Relaxed structures: BaCaVO4

In BaCaVO4, every Ca atom was replaced by Mg, Zn or Cd. Each began in the structure of BaCaVO4, and the atoms and the lattice relaxed within its symmetry.

BaCaVO4 (I4mm), spin-polarized, unstable to distortion according to a learned potential, relaxed in LDA (VASP):
{"group": "I4mm", "cell": {"a": 3.79, "c": 12.634}, "sites": [["Ba", "2a", 0, 0, 0.35], ["Ca", "2a", 0, 0, 0.635], ["O", "2a", 0, 0, 0.1528], ["O", "2a", 0, 0, 0.8439], ["O", "4b", 0, 0.5, 0.0074], ["V", "2a", 0, 0, 0.0034]]}
